Relaxed structures: Sb4SeTe5

In Sb4SeTe5, one Sb atom in 12 (next to 3 Se and 3 Te) was replaced by Zn or Pb. All runs used one cell of 30 atoms, in which the atoms and the lattice relaxed.

Zn substituting for Sb (next to 3 Se and 3 Te) in Sb4SeTe5 (C2/m), 1 in 12, relaxed in PBE+D3(BJ) (VASP):
30
Lattice="-0.0398 7.2998 -0.0276 6.2622 3.6155 -0.0553 -1.9586 -1.1308 -19.6279" pbc="T T T"
Se 4.26 9.779 -19.693
Se 0.109 2.507 -19.638
Sb 0.094 0.079 -17.983
Sb 2.19 3.681 -18.01
Sb 4.272 7.348 -17.988
Te 0.06 4.917 -16.225
Te 4.269 4.92 -16.243
Te 2.168 8.56 -16.243
Te 0.017 2.444 -13.565
Te 4.199 2.431 -13.593
Te 2.084 6.085 -13.586
Sb 4.2 7.307 -11.856
Sb 2.125 3.669 -11.827
Sb 0.012 7.328 -11.827
Te 4.227 4.875 -9.851
Te 2.148 1.246 -9.824
Te 0.034 4.902 -9.817
Sb 4.216 9.751 -7.859
Sb 0.062 2.483 -7.804
Sb 2.147 6.122 -7.842
Te 2.164 3.707 -6.085
Te 0.065 7.344 -6.085
Te 4.257 7.34 -6.09
Te 4.168 4.839 -3.475
Te 2.086 1.213 -3.448
Te 0.128 4.956 -3.275
Zn 2.267 6.19 -2.04
Sb 4.198 2.428 -1.774
Sb 0.014 2.444 -1.747
Se 3.868 7.115 -0.21

Pb substituting for Sb (next to 3 Se and 3 Te) in Sb4SeTe5 (C2/m), 1 in 12, relaxed in PBE+D3(BJ) (VASP):
30
Lattice="-0.0426 7.3363 -0.0105 6.2896 3.6313 -0.0211 -2.0481 -1.1825 -19.8434" pbc="T T T"
Se 0.03 2.402 -19.783
Se 4.178 2.481 -19.793
Se 2.152 6.15 -19.798
Sb 2.123 3.687 -18.085
Sb 4.215 7.341 -18.087
Sb 0.004 7.356 -18.085
Te 2.159 1.246 -16.339
Te 0.035 4.927 -16.296
Te 4.241 4.903 -16.35
Te 0 2.448 -13.675
Te 4.202 2.431 -13.686
Te 2.074 6.104 -13.694
Sb 4.186 7.324 -11.959
Sb 0.02 0.016 -11.928
Sb 2.106 3.666 -11.939
Te 4.221 4.881 -9.954
Te 2.13 1.24 -9.944
Te 0 4.907 -9.94
Sb 4.233 2.448 -7.952
Sb 2.106 6.123 -7.966
Sb 0.029 2.467 -7.941
Te 2.14 3.715 -6.215
Te 4.207 7.336 -6.21
Te 0.037 7.357 -6.215
Te 2.067 1.299 -3.55
Te -0.159 4.816 -3.554
Te 4.241 4.796 -3.561
Sb -0.026 2.431 -1.807
Sb 4.175 2.418 -1.817
Pb 2.057 6.095 -1.745
